Relaxed structures: NaAlSe2

A uniaxial stress strained NaAlSe2 along [010]. Positive strain is tensile. Indices refer to the conventional cell of the ordered crystal (C2). The atoms and the rest of the lattice relaxed, so that the only stress is the imposed one.

NaAlSe2 (C2), relaxed in PBEsol:
{"group": "C2", "cell": {"a": 5.99, "b": 14.102, "c": 6.949, "beta": 90.11}, "sites": [["Al", "2a", 0, 0.2559, 0], ["Al", "2a", 0, 0.7461, 0], ["Na", "2a", 0, 0, 0], ["Na", "2b", 0, 0.7456, 0.5], ["Se", "4c", 0.241, 0.1568, 0.8101], ["Se", "4c", 0.2414, 0.8446, 0.8084]]}

NaAlSe2 (C2), -2.4% uniaxial strain along [010], relaxed in r2SCAN:
{"group": "C2", "cell": {"a": 6.023, "b": 13.827, "c": 6.972, "beta": 90.2}, "sites": [["Al", "2a", 0, 0.2562, 0], ["Al", "2a", 0, 0.7459, 0], ["Na", "2a", 0, 0.0002, 0], ["Na", "2b", 0, 0.7451, 0.5], ["Se", "4c", 0.241, 0.1567, 0.8096], ["Se", "4c", 0.2413, 0.8448, 0.8082]]}

NaAlSe2 (C2), -2.4% uniaxial strain along [010], relaxed in PBEsol:
{"group": "C2", "cell": {"a": 6.007, "b": 13.763, "c": 6.986, "beta": 90.08}, "sites": [["Al", "2a", 0, 0.2563, 0], ["Al", "2a", 0, 0.7457, 0], ["Na", "2a", 0, 0.0001, 0], ["Na", "2b", 0, 0.7455, 0.5], ["Se", "4c", 0.2411, 0.1561, 0.8089], ["Se", "4c", 0.2416, 0.8454, 0.8074]]}

NaAlSe2 (C2), -1.2% uniaxial strain along [010], relaxed in r2SCAN:
{"group": "C2", "cell": {"a": 6.014, "b": 13.997, "c": 6.954, "beta": 90.2}, "sites": [["Al", "2a", 0, 0.256, 0], ["Al", "2a", 0, 0.7461, 0], ["Na", "2a", 0, 0.0002, 0], ["Na", "2b", 0, 0.7453, 0.5], ["Se", "4c", 0.2411, 0.1571, 0.8102], ["Se", "4c", 0.2413, 0.8444, 0.8087]]}

NaAlSe2 (C2), -1.2% uniaxial strain along [010], relaxed in PBEsol:
{"group": "C2", "cell": {"a": 5.998, "b": 13.932, "c": 6.967, "beta": 90.06}, "sites": [["Al", "2a", 0, 0.256, 0], ["Al", "2a", 0, 0.7459, 0], ["Na", "2a", 0, 0, 0], ["Na", "2b", 0, 0.7457, 0.5], ["Se", "4c", 0.2411, 0.1564, 0.8095], ["Se", "4c", 0.2416, 0.845, 0.8079]]}

NaAlSe2 (C2), +1.2% uniaxial strain along [010], relaxed in r2SCAN:
{"group": "C2", "cell": {"a": 6.0, "b": 14.337, "c": 6.922, "beta": 90.2}, "sites": [["Al", "2a", 0, 0.2555, 0], ["Al", "2a", 0, 0.7464, 0], ["Na", "2a", 0, 0.0001, 0], ["Na", "2b", 0, 0.7455, 0.5], ["Se", "4c", 0.2411, 0.158, 0.8112], ["Se", "4c", 0.2413, 0.8435, 0.8097]]}

NaAlSe2 (C2), +1.2% uniaxial strain along [010], relaxed in PBEsol:
{"group": "C2", "cell": {"a": 5.983, "b": 14.271, "c": 6.932, "beta": 90.1}, "sites": [["Al", "2a", 0, 0.2557, 0], ["Al", "2a", 0, 0.7463, 0], ["Na", "2a", 0, 0.9999, 0], ["Na", "2b", 0, 0.7458, 0.5], ["Se", "4c", 0.241, 0.1573, 0.8106], ["Se", "4c", 0.2414, 0.8441, 0.809]]}

NaAlSe2 (C2), +2.4% uniaxial strain along [010], relaxed in r2SCAN:
{"group": "C2", "cell": {"a": 5.994, "b": 14.507, "c": 6.907, "beta": 90.18}, "sites": [["Al", "2a", 0, 0.2553, 0], ["Al", "2a", 0, 0.7466, 0], ["Na", "2a", 0, 0, 0], ["Na", "2b", 0, 0.7457, 0.5], ["Se", "4c", 0.2412, 0.1585, 0.8116], ["Se", "4c", 0.2413, 0.8429, 0.8102]]}

NaAlSe2 (C2), +2.4% uniaxial strain along [010], relaxed in PBEsol:
{"group": "C2", "cell": {"a": 5.977, "b": 14.44, "c": 6.916, "beta": 90.09}, "sites": [["Al", "2a", 0, 0.2555, 0], ["Al", "2a", 0, 0.7464, 0], ["Na", "2a", 0, 0.9998, 0], ["Na", "2b", 0, 0.7459, 0.5], ["Se", "4c", 0.241, 0.1578, 0.8111], ["Se", "4c", 0.2414, 0.8437, 0.8095]]}

NaAlSe2 (C2), +2.4% uniaxial strain along [010], other dimensions held, relaxed in r2SCAN:
{"group": "C2", "cell": {"a": 6.007, "b": 14.507, "c": 6.938, "beta": 90.18}, "sites": [["Al", "2a", 0, 0.2554, 0], ["Al", "2a", 0, 0.7465, 0], ["Na", "2a", 0, 0, 0], ["Na", "2b", 0, 0.7458, 0.5], ["Se", "4c", 0.2411, 0.8427, 0.8109], ["Se", "4c", 0.2412, 0.1587, 0.8123]]}

NaAlSe2 (C2), +2.4% uniaxial strain along [010], other dimensions held, relaxed in PBEsol:
{"group": "C2", "cell": {"a": 5.99, "b": 14.44, "c": 6.949, "beta": 90.08}, "sites": [["Al", "2a", 0, 0.2555, 0], ["Al", "2a", 0, 0.7463, 0], ["Na", "2a", 0, 0.9999, 0], ["Na", "2b", 0, 0.7459, 0.5], ["Se", "4c", 0.241, 0.158, 0.8117], ["Se", "4c", 0.2411, 0.8434, 0.8102]]}
